Relaxed structures: SiC

In SiC, one Si atom in 16 (site 2 of 2) was replaced by B, Al or Ga. All runs used one cell of 32 atoms, in which the atoms and the lattice relaxed.

B substituting for Si (site 2 of 2) in SiC (P63mc), 1 in 16, relaxed in r2SCAN (VASP):
{"group": "P3m1", "cell": {"a": 6.108, "c": 10.028}, "sites": [["B", "1a", 0, 0, 0.317], ["C", "1a", 0, 0, 0.4869], ["C", "1a", 0, 0, 0.9982], ["C", "1b", "1/3", "2/3", 0.25], ["C", "1c", "2/3", "1/3", 0.7499], ["C", "3d", 0.1662, 0.3325, 0.7484], ["C", "3d", 0.3158, 0.1579, 0.2536], ["C", "3d", 0.5001, 0.0002, 0.4991], ["C", "3d", 0.5003, 0.0006, 0.0003], ["Si", "1a", 0, 0, 0.8118], ["Si", "1b", "1/3", "2/3", 0.0627], ["Si", "1c", "2/3", "1/3", 0.5623], ["Si", "3d", 0.1648, 0.3296, 0.5592], ["Si", "3d", 0.3298, 0.1649, 0.0656], ["Si", "3d", 0.5, 0.0001, 0.812], ["Si", "3d", 0.5004, 0.0009, 0.3128]]}

Ga substituting for Si (site 2 of 2) in SiC (P63mc), 1 in 16, relaxed in r2SCAN (VASP) (doubtful):
{"group": "P3m1", "cell": {"a": 6.168, "c": 10.152}, "sites": [["C", "1a", 0, 0, 0.5108], ["C", "1a", 0, 0, 0.9995], ["C", "1b", "1/3", "2/3", 0.249], ["C", "1c", "2/3", "1/3", 0.7497], ["C", "3d", 0.0003, 0.5001, 0.4995], ["C", "3d", 0.0006, 0.5003, 0.9977], ["C", "3d", 0.1674, 0.3349, 0.7511], ["C", "3d", 0.3491, 0.1746, 0.2452], ["Ga", "1a", 0, 0, 0.3168], ["Si", "1a", 0, 0, 0.8118], ["Si", "1b", "1/3", "2/3", 0.061], ["Si", "1c", "2/3", "1/3", 0.5621], ["Si", "3d", 0.0006, 0.5003, 0.812], ["Si", "3d", 0.1664, 0.3328, 0.5642], ["Si", "3d", 0.3358, 0.1679, 0.0613], ["Si", "3d", 0.5, 0, 0.3128]]}
